Relaxed structures: MoVN2

In MoVN2, every V atom was replaced by Al, Ti or Ta. Each began in the structure of MoVN2, and the atoms and the lattice relaxed within its symmetry.

MoAlN2 (P4/mmm), held on the lattice of MoVN2, relaxed in PBEsol (VASP):
{"group": "P4/mmm", "cell": {"a": 2.969, "c": 4.196}, "sites": [["Al", "1c", 0.5, 0.5, 0], ["Mo", "1b", 0, 0, 0.5], ["N", "1a", 0, 0, 0], ["N", "1d", 0.5, 0.5, 0.5]]}
